Relaxed structures: GdPt3

The outermost plane of Gd on both faces of a (111) film of GdPt3 was replaced by Sc, Zr or La. The film has 16 atoms in its cell. They relaxed, at the in-plane lattice that an earlier step gave it.

A (111) film of GdPt3, about 9 Å thick, spin-polarized, relaxed in PBEsol:
16
Lattice="5.7707 0 0 -2.8854 4.9976 0 0 0 20.0672" pbc="T T F"
Gd 2.885 1.666 6.301
Pt 0 1.688 6.586
Pt -1.424 4.154 6.586
Pt 1.424 4.154 6.586
Pt 1.472 0.85 8.831
Pt 4.298 0.85 8.831
Pt 2.885 3.297 8.831
Gd 0 3.332 8.9
Gd 0 0 11.167
Pt 2.885 0.034 11.236
Pt 1.472 2.482 11.236
Pt 4.298 2.482 11.236
Pt 0 1.644 13.481
Pt -1.462 4.176 13.481
Pt 1.462 4.176 13.481
Gd 2.885 1.666 13.766

A (111) film of GdPt3, about 9 Å thick, with Sc for the outermost Gd, spin-polarized, relaxed in PBEsol:
16
Lattice="5.7707 0 0 -2.8854 4.9976 0 0 0 20.4603" pbc="T T F"
Pt 0 1.669 6.786
Sc 2.885 1.666 6.808
Pt -1.44 4.163 6.786
Pt 1.44 4.163 6.786
Pt 1.47 0.849 9.036
Pt 4.301 0.849 9.036
Pt 2.885 3.3 9.036
Gd 0 3.332 9.059
Gd 0 0 11.401
Pt 2.885 0.031 11.424
Pt 1.47 2.483 11.424
Pt 4.301 2.483 11.424
Pt 0 1.663 13.675
Sc 2.885 1.666 13.653
Pt -1.445 4.166 13.675
Pt 1.445 4.166 13.675

A (111) film of GdPt3, about 9 Å thick, with Zr for the outermost Gd, spin-polarized, relaxed in PBEsol:
16
Lattice="5.7707 0 0 -2.8854 4.9976 0 0 0 20.4603" pbc="T T F"
Pt 0 1.681 6.748
Pt -1.43 4.157 6.748
Pt 1.43 4.157 6.748
Zr 2.885 1.666 6.839
Pt 1.463 0.845 9.03
Pt 4.308 0.845 9.03
Gd 0 3.332 9.027
Pt 2.885 3.309 9.03
Gd 0 0 11.433
Pt 2.885 0.023 11.431
Pt 1.463 2.487 11.431
Pt 4.308 2.487 11.431
Zr 2.885 1.666 13.622
Pt 0 1.651 13.712
Pt -1.455 4.172 13.712
Pt 1.455 4.172 13.712

A (111) film of GdPt3, about 9 Å thick, with La for the outermost Gd, spin-polarized, relaxed in PBEsol:
16
Lattice="5.7707 0 0 -2.8854 4.9976 0 0 0 20.4603" pbc="T T F"
La 2.885 1.666 6.255
Pt 0 1.697 6.785
Pt -1.416 4.149 6.785
Pt 1.416 4.149 6.785
Pt 1.478 0.853 9.014
Pt 4.293 0.853 9.014
Pt 2.885 3.291 9.014
Gd 0 3.332 9.133
Gd 0 0 11.328
Pt 2.885 0.041 11.447
Pt 1.478 2.478 11.447
Pt 4.293 2.478 11.447
Pt 0 1.635 13.675
Pt -1.47 4.18 13.675
Pt 1.47 4.18 13.675
La 2.885 1.666 14.206
